Relaxed structures: Sr2NbSnO6

In Sr2NbSnO6, every Sn atom was replaced by Ti or Pb. Each began in the structure of Sr2NbSnO6, and the atoms and the lattice relaxed within its symmetry.

Sr2NbSnO6 (P4/mmm), unstable to distortion according to a learned potential, relaxed in r2SCAN (VASP):
{"group": "P4/mmm", "cell": {"a": 5.75, "c": 4.052}, "sites": [["Nb", "1c", 0.5, 0.5, 0], ["O", "1b", 0, 0, 0.5], ["O", "1d", 0.5, 0.5, 0.5], ["O", "4j", 0.2501, 0.2501, 0], ["Sn", "1a", 0, 0, 0], ["Sr", "2e", 0, 0.5, 0.5]]}

Sr2NbSnO6 (P4/mmm), unstable to distortion according to a learned potential, relaxed in PBEsol (VASP):
{"group": "P4/mmm", "cell": {"a": 5.75, "c": 4.045}, "sites": [["Nb", "1c", 0.5, 0.5, 0], ["O", "1b", 0, 0, 0.5], ["O", "1d", 0.5, 0.5, 0.5], ["O", "4j", 0.2525, 0.2525, 0], ["Sn", "1a", 0, 0, 0], ["Sr", "2e", 0, 0.5, 0.5]]}

Sr2NbPbO6 (P4/mmm), unstable to distortion according to a learned potential, relaxed in r2SCAN (VASP):
{"group": "P4/mmm", "cell": {"a": 6.016, "c": 4.17}, "sites": [["Nb", "1c", 0.5, 0.5, 0], ["O", "1b", 0, 0, 0.5], ["O", "1d", 0.5, 0.5, 0.5], ["O", "4j", 0.271, 0.271, 0], ["Pb", "1a", 0, 0, 0], ["Sr", "2e", 0, 0.5, 0.5]]}

Sr2NbPbO6 (P4/mmm), unstable to distortion according to a learned potential, relaxed in PBEsol (VASP):
{"group": "P4/mmm", "cell": {"a": 5.991, "c": 4.157}, "sites": [["Nb", "1c", 0.5, 0.5, 0], ["O", "1b", 0, 0, 0.5], ["O", "1d", 0.5, 0.5, 0.5], ["O", "4j", 0.2706, 0.2706, 0], ["Pb", "1a", 0, 0, 0], ["Sr", "2e", 0, 0.5, 0.5]]}
